Relaxed structures: CuGaSe2

Films of CuGaSe2 with (110) faces were cut to different thicknesses. Each has the bulk's composition, and bare surfaces. The in-plane lattice was held at the bulk's, and all atoms relaxed.

The (110) surface of CuGaSe2 (I-42d), 3.9 Å film, relaxed in LDA (GPAW):
8
Lattice="6.7441 0.0009 0 -2.2194 6.3685 0 0 0 15.0294" pbc="T T F"
Se 0.783 4.02 6.134
Se 5.59 0.973 6.596
Ga 1.487 5.995 7.17
Cu -1.051 3.342 7.333
Cu 2.321 3.343 7.696
Ga -1.885 5.995 7.859
Se 2.218 0.973 8.434
Se 4.155 4.021 8.895

The (110) surface of CuGaSe2 (I-42d), 5.9 Å film, relaxed in LDA (GPAW):
12
Lattice="6.7441 0.0009 0 -2.2194 6.3685 0 0 0 16.9824" pbc="T T F"
Se 1.084 3.987 6.248
Se 5.637 0.819 6.487
Cu -0.812 3.066 7.175
Ga 1.396 6.101 7.167
Ga 6.718 0.019 8.491
Se 2.148 1.072 8.507
Cu 1.688 3.592 8.491
Se 4.219 3.988 8.476
Ga -0.776 3.043 9.815
Cu 1.362 6.127 9.808
Se 5.608 0.777 10.495
Se 1.117 4.033 10.734

The (110) surface of CuGaSe2 (I-42d), 7.8 Å film, relaxed in LDA (GPAW):
16
Lattice="6.7441 0.0009 0 -2.2194 6.3685 0 0 0 18.9354" pbc="T T F"
Se 1.092 3.952 6.187
Se 5.609 0.795 6.484
Cu -0.795 3.026 7.072
Ga 1.372 6.041 7.135
Cu 2.035 3.441 8.286
Ga 6.695 0.052 8.489
Se 4.385 3.996 8.465
Se 2.188 0.991 8.574
Ga 5.585 3.236 10.446
Se 1.078 4.175 10.361
Se 5.494 0.812 10.47
Cu 3.145 0.257 10.65
Ga 2.482 2.857 11.801
Cu -1.905 6.211 11.864
Se 4.499 3.979 12.451
Se 2.202 0.768 12.748
